Relaxed structures: WP

In WP, one W atom in 16 was replaced by Zr, In or Pb. All runs used one cell of 32 atoms, in which the atoms and the lattice relaxed.

WP (Pnma), relaxed in r2SCAN+rVV10 (our DFT code):
{"group": "Pnma", "cell": {"a": 5.719, "b": 3.254, "c": 6.205}, "sites": [["P", "4c", 0.1841, 0.25, 0.567], ["W", "4c", 0.0135, 0.25, 0.1874]]}

WP (Pnma), relaxed in TM (VASP):
{"group": "Pnma", "cell": {"a": 5.691, "b": 3.214, "c": 6.246}, "sites": [["P", "4c", 0.1803, 0.25, 0.5637], ["W", "4c", 0.0128, 0.25, 0.1884]]}

Zr substituting for W in WP (Pnma), 1 in 16, relaxed in r2SCAN (our DFT code):
32
Lattice="-5.7616 0 -6.2265 5.7743 0 -6.2383 5.7679 -6.5857 -0.0059" pbc="T T T"
W -0.05 -0.883 -11.299
W 2.814 -4.122 -10.512
P 6.837 -5.763 -9.83
P 1.106 -2.46 -9.761
P 4.699 -4.124 -8.928
P -1.069 -0.815 -8.922
W 2.96 -5.763 -8.188
Zr 8.731 -5.763 -8.164
W 2.975 -2.504 -8.177
W 5.842 -5.763 -7.406
W 0.067 -2.477 -7.387
W 5.835 -2.462 -7.393
P 1.812 -4.127 -6.662
P -3.956 -0.812 -6.656
P 7.532 -4.075 -6.642
P 1.764 -0.864 -6.636
P 3.955 -5.763 -5.825
P -1.824 -2.47 -5.805
P 3.944 -2.469 -5.811
P 9.85 -5.763 -5.727
W -0.057 -4.057 -5.067
W 5.682 -4.08 -5.068
W -0.086 -0.859 -5.062
W 2.819 -4.131 -4.305
W -2.949 -0.808 -4.299
W 2.808 -0.818 -4.279
P 6.84 -5.763 -3.562
P 1.099 -2.48 -3.529
P 4.738 -4.067 -2.743
P -1.03 -0.873 -2.737
W 2.969 -2.435 -1.945
W 5.832 -5.763 -1.201

Zr substituting for W in WP (Pnma), 1 in 16, relaxed in PBEsol (our DFT code):
32
Lattice="-5.7021 0 -6.253 5.7126 0 -6.2629 5.7074 -6.4881 -0.005" pbc="T T T"
W -0.056 -0.858 -11.342
W 2.788 -4.053 -10.557
P 6.736 -5.677 -9.851
P 1.067 -2.42 -9.784
P 4.675 -4.066 -8.983
P -1.032 -0.8 -8.978
W 2.925 -5.677 -8.216
Zr 8.632 -5.677 -8.204
W 2.938 -2.469 -8.201
W 5.782 -5.677 -7.438
W 0.062 -2.439 -7.428
W 5.77 -2.427 -7.433
P 1.817 -4.067 -6.667
P -3.891 -0.799 -6.662
P 7.487 -4.016 -6.649
P 1.779 -0.85 -6.644
P 3.89 -5.677 -5.866
P 3.884 -2.436 -5.852
P 9.693 -5.677 -5.783
P -1.824 -2.43 -5.847
W -0.061 -4.008 -5.084
W 5.632 -4.029 -5.085
W -0.075 -0.838 -5.08
W 2.791 -4.067 -4.326
W -2.916 -0.799 -4.321
W 2.783 -0.813 -4.3
P 6.746 -5.677 -3.552
P 1.061 -2.446 -3.526
P 4.706 -4.01 -2.768
P -1.001 -0.856 -2.763
W 2.932 -2.397 -1.943
W 5.767 -5.677 -1.205

Zr substituting for W in WP (Pnma), 1 in 16, relaxed in r2SCAN+rVV10 (our DFT code):
32
Lattice="-5.7418 0 -6.2249 5.7537 0 -6.236 5.7478 -6.5602 -0.0055" pbc="T T T"
W -0.053 -0.876 -11.297
W 2.804 -4.103 -10.507
P 6.804 -5.74 -9.824
P 1.093 -2.449 -9.755
P 4.691 -4.109 -8.928
P -1.057 -0.811 -8.923
W 2.949 -5.74 -8.186
Zr 8.699 -5.74 -8.165
W 2.964 -2.496 -8.174
W 5.823 -5.74 -7.403
W 0.066 -2.467 -7.385
W 5.814 -2.454 -7.39
P 1.813 -4.111 -6.656
P -3.935 -0.809 -6.65
P 7.516 -4.059 -6.635
P 1.768 -0.861 -6.63
P 3.933 -5.74 -5.827
P -1.824 -2.46 -5.806
P 3.924 -2.46 -5.812
P 9.8 -5.74 -5.732
W 5.664 -4.067 -5.067
W -0.059 -4.045 -5.066
W -0.084 -0.854 -5.062
W 2.809 -4.115 -4.303
W -2.939 -0.805 -4.298
W 2.798 -0.817 -4.276
P 6.809 -5.74 -3.556
P 1.087 -2.472 -3.524
P 4.727 -4.051 -2.744
P -1.02 -0.869 -2.739
W 2.958 -2.425 -1.943
W 5.811 -5.74 -1.2

Zr substituting for W in WP (Pnma), 1 in 16, relaxed in TM (VASP):
32
Lattice="-5.7074 0 -6.2728 5.7173 0 -6.2822 5.7124 -6.4682 -0.0047" pbc="T T T"
W -0.058 -0.854 -11.377
W 2.791 -4.038 -10.589
P 6.733 -5.66 -9.876
P 1.058 -2.412 -9.809
P 4.687 -4.053 -9.017
P -1.025 -0.798 -9.012
W 2.927 -5.66 -8.241
Zr 8.639 -5.66 -8.231
W 2.939 -2.465 -8.226
W 5.786 -5.66 -7.461
W 0.062 -2.431 -7.452
W 5.775 -2.42 -7.457
P 1.826 -4.055 -6.68
P 7.501 -4.002 -6.662
P -3.887 -0.796 -6.675
P 1.788 -0.849 -6.657
P 3.885 -5.66 -5.89
P -1.832 -2.421 -5.872
P 3.88 -2.43 -5.877
P 9.69 -5.66 -5.805
W -0.063 -3.997 -5.1
W 5.637 -4.017 -5.101
W -0.075 -0.834 -5.096
W 2.794 -4.053 -4.34
W -2.919 -0.798 -4.335
W 2.786 -0.814 -4.311
P 6.746 -5.66 -3.556
P 1.053 -2.439 -3.532
P 4.718 -3.998 -2.783
P -0.994 -0.853 -2.778
W 2.934 -2.387 -1.948
W 5.773 -5.66 -1.208

Zr substituting for W in WP (Pnma), 1 in 16, relaxed in HSE06 (our DFT code):
32
Lattice="-5.7245 0 -6.2201 5.7363 0 -6.2311 5.7304 -6.5304 -0.0055" pbc="T T T"
W -0.059 -0.867 -11.291
W 2.793 -4.079 -10.492
P 6.777 -5.714 -9.813
P 1.077 -2.432 -9.741
P 4.69 -4.093 -8.927
P -1.041 -0.805 -8.921
W 2.943 -5.714 -8.181
Zr 8.672 -5.714 -8.168
W 2.957 -2.487 -8.169
W 5.812 -5.714 -7.396
W 0.068 -2.454 -7.375
W 5.798 -2.444 -7.381
P 1.818 -4.095 -6.643
P 7.51 -4.042 -6.624
P 1.779 -0.856 -6.619
P -3.912 -0.803 -6.637
P 3.913 -5.714 -5.828
P 3.9 -2.45 -5.813
P -1.83 -2.448 -5.807
P 9.751 -5.714 -5.734
W -0.065 -4.03 -5.066
W 5.648 -4.047 -5.067
W -0.083 -0.851 -5.062
W 2.798 -4.096 -4.298
W -2.932 -0.802 -4.293
W 2.787 -0.819 -4.267
P 6.779 -5.714 -3.546
P 1.071 -2.466 -3.515
P 4.722 -4.033 -2.748
P -1.008 -0.864 -2.742
W 2.951 -2.411 -1.943
W 5.79 -5.714 -1.197

In substituting for W in WP (Pnma), 1 in 16, relaxed in r2SCAN (our DFT code):
32
Lattice="-5.7747 0 -6.2058 5.8055 0 -6.2345 5.7901 -6.5861 -0.0144" pbc="T T T"
W -0.034 -0.918 -11.261
W 2.828 -4.142 -10.526
P 6.852 -5.763 -9.824
P 1.135 -2.471 -9.739
P 4.72 -4.121 -8.926
P -1.07 -0.818 -8.911
W 2.999 -5.763 -8.18
W 2.988 -2.565 -8.162
In 8.835 -5.763 -8.146
W 5.865 -5.763 -7.413
W 0.062 -2.489 -7.373
W 5.852 -2.451 -7.388
P 7.554 -4.055 -6.66
P 1.81 -4.139 -6.65
P 1.764 -0.884 -6.646
P -3.98 -0.8 -6.635
P 3.994 -5.763 -5.809
P 3.957 -2.499 -5.803
P -1.833 -2.441 -5.789
P 9.955 -5.763 -5.657
W 5.727 -4.083 -5.066
W -0.063 -0.857 -5.052
W -0.049 -4.022 -5.041
W 2.835 -4.145 -4.298
W -2.955 -0.795 -4.284
W 2.813 -0.798 -4.306
P 6.861 -5.763 -3.551
P 1.119 -2.469 -3.518
P 4.783 -4.038 -2.768
P -1.007 -0.901 -2.754
W 2.973 -2.374 -1.942
W 5.844 -5.763 -1.201

In substituting for W in WP (Pnma), 1 in 16, relaxed in PBEsol (our DFT code):
32
Lattice="-5.7238 0 -6.2256 5.7538 0 -6.2539 5.7388 -6.4959 -0.0142" pbc="T T T"
W -0.036 -0.902 -11.294
W 2.806 -4.08 -10.564
P 6.768 -5.684 -9.846
P 1.102 -2.439 -9.753
P 4.702 -4.066 -8.973
P -1.037 -0.806 -8.958
W 2.97 -5.684 -8.2
In 8.748 -5.684 -8.18
W 2.958 -2.534 -8.18
W 5.814 -5.684 -7.439
W 0.06 -2.453 -7.407
W 5.798 -2.419 -7.421
P 7.512 -3.992 -6.661
P 1.815 -4.085 -6.65
P 1.773 -0.88 -6.647
P -3.924 -0.787 -6.636
P 3.933 -5.684 -5.843
P 3.905 -2.469 -5.838
P -1.834 -2.403 -5.824
P 9.837 -5.684 -5.693
W -0.051 -3.97 -5.055
W 5.681 -4.04 -5.081
W -0.058 -0.832 -5.067
W 2.812 -4.079 -4.308
W -2.927 -0.793 -4.294
W 2.791 -0.792 -4.325
P 6.782 -5.684 -3.54
P 1.087 -2.433 -3.513
P 4.759 -3.983 -2.789
P -0.98 -0.889 -2.775
W 2.943 -2.338 -1.94
W 5.792 -5.684 -1.205

In substituting for W in WP (Pnma), 1 in 16, relaxed in r2SCAN+rVV10 (our DFT code):
32
Lattice="-5.7565 0 -6.2025 5.7869 0 -6.2309 5.7717 -6.5607 -0.0142" pbc="T T T"
W -0.036 -0.912 -11.255
W 2.819 -4.124 -10.52
P 6.825 -5.741 -9.816
P 1.124 -2.46 -9.73
P 4.712 -4.106 -8.924
P -1.06 -0.815 -8.909
W 2.989 -5.741 -8.175
W 2.977 -2.555 -8.157
In 8.805 -5.741 -8.144
W 5.849 -5.741 -7.408
W 0.062 -2.478 -7.37
W 5.834 -2.442 -7.384
P 7.539 -4.039 -6.653
P 1.811 -4.125 -6.642
P 1.767 -0.882 -6.639
P -3.961 -0.796 -6.628
P 3.975 -5.741 -5.809
P 3.939 -2.49 -5.803
P -1.833 -2.431 -5.788
P 9.913 -5.741 -5.658
W 5.71 -4.069 -5.064
W -0.051 -4.009 -5.039
W -0.062 -0.851 -5.05
W 2.827 -4.128 -4.295
W -2.945 -0.793 -4.28
W 2.804 -0.797 -4.303
P 6.833 -5.741 -3.544
P 1.108 -2.46 -3.514
P 4.772 -4.023 -2.768
P -1 -0.898 -2.754
W 2.962 -2.365 -1.941
W 5.825 -5.741 -1.2

In substituting for W in WP (Pnma), 1 in 16, relaxed in TM (VASP):
32
Lattice="-5.7274 0 -6.2456 5.7569 0 -6.2736 5.7421 -6.4727 -0.014" pbc="T T T"
W -0.037 -0.893 -11.33
W 2.806 -4.058 -10.596
P 6.77 -5.664 -9.867
P 1.09 -2.43 -9.778
P 4.712 -4.051 -9.007
P -1.03 -0.804 -8.993
W 2.971 -5.664 -8.227
In 8.75 -5.664 -8.206
W 2.959 -2.521 -8.206
W 5.817 -5.664 -7.461
W 0.061 -2.446 -7.431
W 5.803 -2.409 -7.445
P 1.827 -4.07 -6.663
P 7.524 -3.978 -6.676
P 1.782 -0.876 -6.662
P -3.915 -0.784 -6.649
P 3.923 -5.664 -5.87
P 3.902 -2.46 -5.864
P -1.84 -2.395 -5.85
P 9.83 -5.664 -5.721
W -0.051 -3.962 -5.071
W 5.683 -4.028 -5.098
W -0.059 -0.826 -5.084
W 2.816 -4.061 -4.321
W -2.926 -0.794 -4.307
W 2.792 -0.796 -4.336
P 6.781 -5.664 -3.545
P 1.075 -2.425 -3.518
P 4.767 -3.973 -2.803
P -0.976 -0.881 -2.789
W 2.944 -2.334 -1.947
W 5.797 -5.664 -1.209

In substituting for W in WP (Pnma), 1 in 16, relaxed in HSE06 (our DFT code):
32
Lattice="-5.7384 0 -6.1993 5.7709 0 -6.2298 5.7547 -6.5304 -0.0153" pbc="T T T"
W -0.035 -0.905 -11.251
W 2.807 -4.095 -10.513
P 6.802 -5.714 -9.809
P 1.107 -2.446 -9.718
P 4.71 -4.088 -8.926
P -1.044 -0.81 -8.911
W 2.985 -5.714 -8.18
W 2.97 -2.545 -8.155
In 8.785 -5.714 -8.148
W 5.841 -5.714 -7.404
W 0.064 -2.471 -7.361
W 5.818 -2.427 -7.376
P 1.819 -4.111 -6.633
P 7.53 -4.017 -6.647
P 1.775 -0.881 -6.632
P -3.935 -0.787 -6.618
P 3.949 -5.714 -5.82
P 3.916 -2.481 -5.809
P -1.838 -2.416 -5.793
P 9.878 -5.714 -5.656
W 5.693 -4.051 -5.067
W -0.062 -0.847 -5.051
W -0.051 -3.993 -5.036
W 2.818 -4.107 -4.295
W -2.936 -0.791 -4.28
W 2.791 -0.803 -4.299
P 6.803 -5.714 -3.538
P 1.091 -2.452 -3.503
P 4.769 -4.002 -2.778
P -0.986 -0.895 -2.762
W 2.954 -2.353 -1.941
W 5.806 -5.714 -1.201

Pb substituting for W in WP (Pnma), 1 in 16, relaxed in r2SCAN (our DFT code):
32
Lattice="-5.8068 0 -6.2137 5.8561 0 -6.26 5.8315 -6.6049 -0.0231" pbc="T T T"
W 0.001 -0.972 -11.29
W 2.871 -4.162 -10.576
P 6.864 -5.779 -9.897
P 1.167 -2.498 -9.757
P 4.753 -4.12 -8.958
P -1.078 -0.833 -8.935
W 3.034 -5.779 -8.215
Pb 8.948 -5.779 -8.186
W 3.021 -2.586 -8.183
W 5.856 -5.779 -7.442
W 0.07 -2.499 -7.389
W 5.902 -2.455 -7.412
P 1.831 -4.142 -6.674
P 7.564 -4.073 -6.664
P -4 -0.812 -6.651
P 1.732 -0.881 -6.641
P 4.007 -5.779 -5.821
P 3.986 -2.506 -5.836
P -1.846 -2.448 -5.813
P 10.124 -5.779 -5.614
W 5.749 -4.088 -5.08
W -0.024 -3.982 -5.053
W -0.082 -0.866 -5.057
W 2.854 -4.136 -4.321
W -2.978 -0.817 -4.298
W 2.847 -0.791 -4.339
P 6.937 -5.779 -3.594
P 1.142 -2.456 -3.52
P 4.871 -4.006 -2.811
P -0.961 -0.947 -2.788
W 2.996 -2.367 -1.946
W 5.937 -5.779 -1.192

Pb substituting for W in WP (Pnma), 1 in 16, relaxed in PBEsol (our DFT code):
32
Lattice="-5.752 0 -6.2357 5.7981 0 -6.2795 5.7751 -6.5122 -0.0219" pbc="T T T"
W -0.009 -0.957 -11.329
W 2.845 -4.093 -10.611
P 6.773 -5.698 -9.927
P 1.129 -2.461 -9.774
P 4.734 -4.064 -9.006
P -1.041 -0.82 -8.984
W 3.004 -5.698 -8.235
Pb 8.835 -5.698 -8.214
W 2.985 -2.55 -8.202
W 5.814 -5.698 -7.468
W 0.065 -2.46 -7.427
W 5.84 -2.424 -7.449
P 1.832 -4.089 -6.675
P 7.524 -3.994 -6.66
P -3.943 -0.795 -6.653
P 1.749 -0.89 -6.638
P 3.947 -5.698 -5.861
P 3.929 -2.48 -5.872
P -1.846 -2.404 -5.85
P 9.986 -5.698 -5.651
W 5.701 -4.046 -5.094
W -0.032 -3.927 -5.071
W -0.074 -0.838 -5.073
W 2.822 -0.792 -4.354
W 2.827 -4.073 -4.333
W -2.948 -0.811 -4.311
P 6.853 -5.698 -3.578
P 1.106 -2.423 -3.516
P 4.837 -3.959 -2.83
P -0.938 -0.926 -2.808
W 2.962 -2.334 -1.944
W 5.87 -5.698 -1.199

Pb substituting for W in WP (Pnma), 1 in 16, relaxed in r2SCAN+rVV10 (our DFT code):
32
Lattice="-5.7878 0 -6.208 5.8367 0 -6.2539 5.8122 -6.5803 -0.023" pbc="T T T"
W -0.002 -0.965 -11.281
W 2.861 -4.147 -10.566
P 6.836 -5.758 -9.883
P 1.157 -2.486 -9.745
P 4.745 -4.106 -8.952
P -1.068 -0.83 -8.929
W 3.024 -5.758 -8.206
Pb 8.916 -5.758 -8.179
W 3.01 -2.576 -8.174
W 5.841 -5.758 -7.435
W 0.07 -2.488 -7.383
W 5.882 -2.447 -7.406
P 1.831 -4.129 -6.663
P 7.55 -4.055 -6.656
P 1.738 -0.88 -6.633
P -3.981 -0.807 -6.64
P 3.989 -5.758 -5.82
P 3.967 -2.499 -5.831
P -1.845 -2.437 -5.808
P 10.076 -5.758 -5.614
W 5.733 -4.075 -5.077
W -0.079 -0.86 -5.054
W -0.027 -3.971 -5.05
W 2.845 -4.125 -4.314
W -2.968 -0.81 -4.291
W 2.836 -0.788 -4.335
P 6.908 -5.758 -3.585
P 1.132 -2.449 -3.514
P 4.857 -3.992 -2.809
P -0.955 -0.943 -2.786
W 2.985 -2.359 -1.943
W 5.913 -5.758 -1.194

Pb substituting for W in WP (Pnma), 1 in 16, relaxed in TM (VASP):
32
Lattice="-5.7597 0 -6.252 5.8054 0 -6.2956 5.7825 -6.4878 -0.0218" pbc="T T T"
W -0.011 -0.941 -11.359
W 2.844 -4.069 -10.635
P 6.784 -5.677 -9.939
P 1.117 -2.45 -9.794
P 4.746 -4.05 -9.037
P -1.036 -0.816 -9.015
W 3.008 -5.677 -8.255
Pb 8.847 -5.677 -8.233
W 2.989 -2.538 -8.223
W 5.823 -5.677 -7.488
W 5.849 -2.414 -7.471
W 0.066 -2.452 -7.449
P 1.845 -4.074 -6.684
P 7.542 -3.978 -6.673
P 1.759 -0.888 -6.652
P -3.937 -0.792 -6.662
P 3.94 -5.677 -5.883
P 3.932 -2.471 -5.893
P -1.851 -2.395 -5.871
P 9.979 -5.677 -5.674
W 5.709 -4.036 -5.11
W -0.034 -3.924 -5.085
W -0.074 -0.83 -5.088
W 2.821 -0.797 -4.362
W 2.833 -4.054 -4.341
W -2.949 -0.812 -4.319
P 6.857 -5.677 -3.579
P 1.095 -2.416 -3.52
P 4.849 -3.949 -2.842
P -0.933 -0.917 -2.82
W 2.966 -2.328 -1.949
W 5.879 -5.677 -1.205

Pb substituting for W in WP (Pnma), 1 in 16, relaxed in HSE06 (our DFT code):
32
Lattice="-5.7703 0 -6.2 5.8232 0 -6.2498 5.7968 -6.5478 -0.0249" pbc="T T T"
W -0.001 -0.955 -11.27
W 2.85 -4.115 -10.552
P 6.817 -5.729 -9.866
P 1.142 -2.472 -9.728
P 4.746 -4.083 -8.95
P -1.051 -0.828 -8.925
W 3.024 -5.729 -8.204
Pb 8.901 -5.729 -8.177
W 3.004 -2.565 -8.165
W 5.838 -5.729 -7.432
W 0.072 -2.485 -7.372
W 5.868 -2.426 -7.397
P 7.546 -4.031 -6.651
P 1.841 -4.113 -6.649
P 1.749 -0.88 -6.626
P -3.955 -0.798 -6.624
P 3.965 -5.729 -5.83
P 3.948 -2.491 -5.832
P -1.848 -2.419 -5.807
P 10.04 -5.729 -5.607
W 5.722 -4.06 -5.081
W -0.075 -0.851 -5.056
W -0.027 -3.956 -5.045
W 2.837 -4.109 -4.309
W -2.96 -0.802 -4.284
W 2.824 -0.795 -4.327
P 6.881 -5.729 -3.577
P 1.116 -2.439 -3.503
P 4.854 -3.976 -2.82
P -0.943 -0.935 -2.795
W 2.977 -2.346 -1.94
W 5.895 -5.729 -1.197
